Relaxed structures: CaAuCuGe2

One point defect at a time was put into CaAuCuGe2: Cu vacancy; Au vacancy. The perfect cell has 25 atoms. Its lattice was held, and the atoms relaxed.

CaAuCuGe2 (I-4m2), relaxed in r2SCAN+SOC:
{"group": "I-4m2", "cell": {"a": 4.247, "c": 10.406}, "sites": [["Au", "2c", 0, 0.5, 0.25], ["Ca", "2a", 0, 0, 0], ["Cu", "2d", 0, 0.5, 0.75], ["Ge", "4e", 0, 0, 0.3824]]}

A neutral Cu vacancy in CaAuCuGe2 (I-4m2), 25-atom cell, relaxed in r2SCAN:
{"group": "I-4", "cell": {"a": 9.511, "c": 10.422}, "sites": [["Au", "2d", 0, 0.5, 0.75], ["Au", "8g", 0.0976, 0.7944, 0.2528], ["Ca", "2a", 0, 0, 0], ["Ca", "8g", 0.0993, 0.302, 0.4973], ["Cu", "8g", 0.0947, 0.7978, 0.7503], ["Ge", "4e", 0, 0, 0.3819], ["Ge", "8g", 0.1023, 0.2935, 0.1177], ["Ge", "8g", 0.1023, 0.2981, 0.8831]]}

A neutral Cu vacancy in CaAuCuGe2 (I-4m2), 25-atom cell, relaxed in PBEsol:
{"group": "I-4", "cell": {"a": 9.454, "c": 10.36}, "sites": [["Au", "2d", 0, 0.5, 0.75], ["Au", "8g", 0.0988, 0.7958, 0.2525], ["Ca", "2a", 0, 0, 0], ["Ca", "8g", 0.1001, 0.3008, 0.4989], ["Cu", "8g", 0.0971, 0.7985, 0.7506], ["Ge", "4e", 0, 0, 0.3813], ["Ge", "8g", 0.0997, 0.2976, 0.1189], ["Ge", "8g", 0.1013, 0.2983, 0.8828]]}

A neutral Cu vacancy in CaAuCuGe2 (I-4m2), 25-atom cell, relaxed in r2SCAN+SOC:
{"group": "I-4", "cell": {"a": 9.497, "c": 10.406}, "sites": [["Au", "2d", 0, 0.5, 0.75], ["Au", "8g", 0.098, 0.7952, 0.2526], ["Ca", "2a", 0, 0, 0], ["Ca", "8g", 0.0994, 0.302, 0.497], ["Cu", "8g", 0.0946, 0.7976, 0.7503], ["Ge", "4e", 0, 0, 0.3818], ["Ge", "8g", 0.102, 0.2941, 0.1186], ["Ge", "8g", 0.1022, 0.2985, 0.8834]]}

A neutral Au vacancy in CaAuCuGe2 (I-4m2), 25-atom cell, relaxed in r2SCAN:
{"group": "I-4", "cell": {"a": 9.511, "c": 10.422}, "sites": [["Au", "8g", 0.1009, 0.7955, 0.2458], ["Ca", "2a", 0, 0, 0], ["Ca", "8g", 0.1019, 0.2982, 0.5028], ["Cu", "2c", 0, 0.5, 0.25], ["Cu", "8g", 0.1018, 0.7981, 0.7494], ["Ge", "4e", 0, 0, 0.3799], ["Ge", "8g", 0.0902, 0.3154, 0.8691], ["Ge", "8g", 0.0995, 0.3007, 0.1097]]}

A neutral Au vacancy in CaAuCuGe2 (I-4m2), 25-atom cell, relaxed in PBEsol:
{"group": "I-4", "cell": {"a": 9.454, "c": 10.36}, "sites": [["Au", "8g", 0.1054, 0.7972, 0.2439], ["Ca", "2a", 0, 0, 0], ["Ca", "8g", 0.1027, 0.296, 0.5007], ["Cu", "2c", 0, 0.5, 0.25], ["Cu", "8g", 0.1041, 0.8015, 0.7509], ["Ge", "4e", 0, 0, 0.3788], ["Ge", "8g", 0.0854, 0.3248, 0.8639], ["Ge", "8g", 0.0974, 0.3028, 0.1094]]}

A neutral Au vacancy in CaAuCuGe2 (I-4m2), 25-atom cell, relaxed in r2SCAN+SOC:
{"group": "I-4", "cell": {"a": 9.497, "c": 10.406}, "sites": [["Au", "8g", 0.1004, 0.2954, 0.4962], ["Ca", "2c", 0, 0.5, 0.25], ["Ca", "8g", 0.102, 0.7983, 0.7528], ["Cu", "2b", 0, 0, 0.5], ["Cu", "8g", 0.1018, 0.2981, 0.9992], ["Ge", "4f", 0, 0.5, 0.6298], ["Ge", "8g", 0.0907, 0.8145, 0.1191], ["Ge", "8g", 0.0996, 0.8007, 0.36]]}
